Relaxed structures: BaYCu2O5

One point defect at a time was put into BaYCu2O5: O vacancy (site 2 of 2); Cu vacancy. The perfect cell has 36 atoms. Its lattice was held, and the atoms relaxed.

A neutral O vacancy (site 2 of 2) in BaYCu2O5 (P4/mmm), 36-atom cell, relaxed in PBE (VASP):
{"group": "I4/mmm", "cell": {"a": 7.784, "c": 15.125}, "sites": [["Ba", "8h", 0.2417, 0.2417, 0.5], ["Cu", "4e", 0, 0, 0.1463], ["Cu", "4e", 0, 0, 0.3591], ["Cu", "8g", 0, 0.5, 0.1335], ["O", "2b", 0, 0, 0.5], ["O", "4c", 0, 0.5, 0], ["O", "16n", 0, 0.2457, 0.152], ["O", "16n", 0, 0.2503, 0.3414], ["Y", "8f", 0.25, 0.25, 0.25]]}

A neutral Cu vacancy in BaYCu2O5 (P4/mmm), 36-atom cell, relaxed in PBE (VASP):
{"group": "I4mm", "cell": {"a": 7.784, "c": 15.125}, "sites": [["Ba", "8c", 0.2424, 0.2424, 0.2443], ["Cu", "2a", 0, 0, 0.3888], ["Cu", "2a", 0, 0, 0.6184], ["Cu", "2a", 0, 0, 0.8786], ["Cu", "4b", 0, 0.5, 0.11], ["Cu", "4b", 0, 0.5, 0.3827], ["O", "2a", 0, 0, 0.264], ["O", "2a", 0, 0, 0.7474], ["O", "4b", 0, 0.5, 0.2509], ["O", "8d", 0, 0.2478, 0.9052], ["O", "8d", 0, 0.2496, 0.5939], ["O", "8d", 0, 0.252, 0.41], ["O", "8d", 0, 0.2645, 0.0936], ["Y", "8c", 0.2425, 0.2425, 0.0029]]}
